Relaxed structures: Ru2Co3Cu5

The amount of Fe in Ru2Co3Cu5 was varied, by putting it in place of one Ru atom in cells of 30 and 20 atoms. In each cell the atoms and the lattice relaxed.

Ru2Co3Cu5 (P-6m2), spin-polarized, relaxed in r2SCAN:
{"group": "P-6m2", "cell": {"a": 2.578, "c": 20.55}, "sites": [["Co", "1c", "1/3", "2/3", 0], ["Co", "2h", "1/3", "2/3", 0.2009], ["Cu", "1f", "2/3", "1/3", 0.5], ["Cu", "2h", "1/3", "2/3", 0.4008], ["Cu", "2i", "2/3", "1/3", 0.301], ["Ru", "2i", "2/3", "1/3", 0.1007]]}

Ru2Co3Cu5 (P-6m2), spin-polarized, relaxed in r2SCAN+rVV10:
{"group": "P-6m2", "cell": {"a": 2.569, "c": 20.467}, "sites": [["Co", "1c", "1/3", "2/3", 0], ["Co", "2h", "1/3", "2/3", 0.2012], ["Cu", "1f", "2/3", "1/3", 0.5], ["Cu", "2h", "1/3", "2/3", 0.4008], ["Cu", "2i", "2/3", "1/3", 0.3012], ["Ru", "2i", "2/3", "1/3", 0.1009]]}

Ru2Co3Cu5 (P-6m2), spin-polarized, relaxed in HSE06 (doubtful):
{"group": "P-6m2", "cell": {"a": 2.633, "c": 20.997}, "sites": [["Co", "1c", "1/3", "2/3", 0], ["Co", "2h", "1/3", "2/3", 0.201], ["Cu", "1f", "2/3", "1/3", 0.5], ["Cu", "2h", "1/3", "2/3", 0.4007], ["Cu", "2i", "2/3", "1/3", 0.3016], ["Ru", "2i", "2/3", "1/3", 0.1019]]}

Fe substituting for Ru in Ru2Co3Cu5 (P-6m2), 16.7% Fe, spin-polarized, relaxed in r2SCAN:
{"group": "P31m", "cell": {"a": 4.443, "c": 20.621}, "sites": [["Co", "3c", 0, 0.6664, 0.9993], ["Co", "3c", 0, 0.6677, 0.2009], ["Co", "3c", 0, 0.6751, 0.7994], ["Cu", "1a", 0, 0, 0.3011], ["Cu", "1a", 0, 0, 0.5003], ["Cu", "1a", 0, 0, 0.6984], ["Cu", "2b", "1/3", "2/3", 0.3008], ["Cu", "2b", "1/3", "2/3", 0.5002], ["Cu", "2b", "1/3", "2/3", 0.7001], ["Cu", "3c", 0, 0.6656, 0.5998], ["Cu", "3c", 0, 0.6663, 0.4007], ["Fe", "1a", 0, 0, 0.8993], ["Ru", "1a", 0, 0, 0.0997], ["Ru", "2b", "1/3", "2/3", 0.1014], ["Ru", "2b", "1/3", "2/3", 0.8979]]}

Fe substituting for Ru in Ru2Co3Cu5 (P-6m2), 16.7% Fe, spin-polarized, relaxed in PBEsol:
{"group": "P31m", "cell": {"a": 4.412, "c": 20.365}, "sites": [["Co", "3c", 0, 0.6662, 0.1988], ["Co", "3c", 0, 0.6713, 0.9992], ["Co", "3c", 0, 0.6723, 0.8018], ["Cu", "1a", 0, 0, 0.2986], ["Cu", "1a", 0, 0, 0.5002], ["Cu", "1a", 0, 0, 0.7013], ["Cu", "2b", "1/3", "2/3", 0.2988], ["Cu", "2b", "1/3", "2/3", 0.5002], ["Cu", "2b", "1/3", "2/3", 0.7019], ["Cu", "3c", 0, 0.6664, 0.6009], ["Cu", "3c", 0, 0.6668, 0.3996], ["Fe", "1a", 0, 0, 0.8984], ["Ru", "1a", 0, 0, 0.0996], ["Ru", "2b", "1/3", "2/3", 0.0999], ["Ru", "2b", "1/3", "2/3", 0.8995]]}

Fe substituting for Ru in Ru2Co3Cu5 (P-6m2), 16.7% Fe, spin-polarized, relaxed in r2SCAN+rVV10:
{"group": "P31m", "cell": {"a": 4.426, "c": 20.531}, "sites": [["Co", "3c", 0, 0.6671, 0.9993], ["Co", "3c", 0, 0.6674, 0.2011], ["Co", "3c", 0, 0.6745, 0.7993], ["Cu", "1a", 0, 0, 0.3012], ["Cu", "1a", 0, 0, 0.5003], ["Cu", "1a", 0, 0, 0.6984], ["Cu", "2b", "1/3", "2/3", 0.3009], ["Cu", "2b", "1/3", "2/3", 0.5002], ["Cu", "2b", "1/3", "2/3", 0.6999], ["Cu", "3c", 0, 0.6657, 0.5997], ["Cu", "3c", 0, 0.6664, 0.4008], ["Fe", "1a", 0, 0, 0.8987], ["Ru", "1a", 0, 0, 0.0999], ["Ru", "2b", "1/3", "2/3", 0.1013], ["Ru", "2b", "1/3", "2/3", 0.8981]]}

Fe substituting for Ru in Ru2Co3Cu5 (P-6m2), 25% Fe, spin-polarized, relaxed in r2SCAN:
20
Lattice="2.5734 0 0 -1.2867 2.2286 0 0 0 40.9686" pbc="T T T"
Co 0 1.486 0.015
Ru 1.287 0.743 2.086
Co 0 1.486 4.147
Cu 1.287 0.743 6.205
Cu 0 1.486 8.258
Cu 1.287 0.743 10.3
Cu 0 1.486 12.339
Cu 1.287 0.743 14.386
Co 0 1.486 16.452
Fe 1.287 0.743 18.394
Co 0 1.486 20.348
Ru 1.287 0.743 22.486
Co 0 1.486 24.542
Cu 1.287 0.743 26.601
Cu 0 1.486 28.655
Cu 1.287 0.743 30.697
Cu 0 1.486 32.738
Cu 1.287 0.743 34.791
Co 0 1.486 36.85
Ru 1.287 0.743 38.911

Fe substituting for Ru in Ru2Co3Cu5 (P-6m2), 25% Fe, spin-polarized, relaxed in PBEsol:
20
Lattice="2.5476 0 0 -1.2738 2.2063 0 0 0 40.6025" pbc="T T T"
Co 0 1.471 0.01
Ru 1.274 0.735 2.066
Co 0 1.471 4.08
Cu 1.274 0.735 6.113
Cu 0 1.471 8.165
Cu 1.274 0.735 10.207
Cu 0 1.471 12.25
Cu 1.274 0.735 14.299
Co 0 1.471 16.333
Fe 1.274 0.735 18.245
Co 0 1.471 20.229
Ru 1.274 0.735 22.269
Co 0 1.471 24.287
Cu 1.274 0.735 26.321
Cu 0 1.471 28.371
Cu 1.274 0.735 30.415
Cu 0 1.471 32.458
Cu 1.274 0.735 34.508
Co 0 1.471 36.541
Ru 1.274 0.735 38.556

Fe substituting for Ru in Ru2Co3Cu5 (P-6m2), 25% Fe, spin-polarized, relaxed in r2SCAN+rVV10:
20
Lattice="2.5636 0 0 -1.2818 2.2201 0 0 0 40.8205" pbc="T T T"
Co 0 1.48 0.014
Ru 1.282 0.74 2.08
Co 0 1.48 4.138
Cu 1.282 0.74 6.186
Cu 0 1.48 8.229
Cu 1.282 0.74 10.261
Cu 0 1.48 12.292
Cu 1.282 0.74 14.33
Co 0 1.48 16.386
Fe 1.282 0.74 18.326
Co 0 1.48 20.281
Ru 1.282 0.74 22.407
Co 0 1.48 24.46
Cu 1.282 0.74 26.509
Cu 0 1.48 28.553
Cu 1.282 0.74 30.586
Cu 0 1.48 32.618
Cu 1.282 0.74 34.661
Co 0 1.48 36.71
Ru 1.282 0.74 38.767

Fe substituting for Ru in Ru2Co3Cu5 (P-6m2), 25% Fe, spin-polarized, relaxed in HSE06 (doubtful):
20
Lattice="2.6162 0 0 -1.3081 2.2657 0 0 0 42.1162" pbc="T T T"
Co 0 1.51 0.066
Ru 1.308 0.755 2.203
Co 0 1.51 4.317
Cu 1.308 0.755 6.436
Cu 0 1.51 8.527
Cu 1.308 0.755 10.622
Cu 0 1.51 12.713
Cu 1.308 0.755 14.802
Co 0 1.51 16.93
Fe 1.308 0.755 18.882
Co 0 1.51 20.871
Ru 1.308 0.755 23.114
Co 0 1.51 25.225
Cu 1.308 0.755 27.344
Cu 0 1.51 29.435
Cu 1.308 0.755 31.526
Cu 0 1.51 33.617
Cu 1.308 0.755 35.708
Co 0 1.51 37.828
Ru 1.308 0.755 39.939
